Relaxed structures: VNbSe4

One point defect at a time was put into VNbSe4: V vacancy; Se vacancy (next to 3 V); Nb vacancy. The perfect cell has 24 atoms. Its lattice was held, and the atoms relaxed.

A neutral Se vacancy (next to 3 V) in VNbSe4 (P-6m2), 24-atom cell, relaxed in PBE+D3(BJ) (GPAW):
{"group": "P3m1", "cell": {"a": 6.742, "c": 11.98}, "sites": [["Nb", "1c", "2/3", "1/3", 0.0014], ["Nb", "3d", 0.163, 0.326, 0.002], ["Se", "1a", 0, 0, 0.5724], ["Se", "1b", "1/3", "2/3", 0.1406], ["Se", "1b", "1/3", "2/3", 0.8643], ["Se", "3d", 0.3332, 0.1666, 0.8593], ["Se", "3d", 0.3339, 0.167, 0.1443], ["Se", "3d", 0.501, 0.002, 0.6398], ["Se", "3d", 0.5015, 0.003, 0.3673], ["V", "1c", "2/3", "1/3", 0.5031], ["V", "3d", 0.1934, 0.3868, 0.5034]]}

A neutral Nb vacancy in VNbSe4 (P-6m2), 24-atom cell, spin-polarized, relaxed in PBE+D3(BJ) (GPAW):
{"group": "P-6m2", "cell": {"a": 6.742, "c": 11.98}, "sites": [["Nb", "3j", 0.012, 0.506, 0], ["Se", "2h", "1/3", "2/3", 0.3687], ["Se", "2i", "2/3", "1/3", 0.1375], ["Se", "6n", 0.1655, 0.3311, 0.1398], ["Se", "6n", 0.3339, 0.167, 0.3698], ["V", "1b", 0, 0, 0.5], ["V", "3k", 0.0002, 0.5001, 0.5]]}
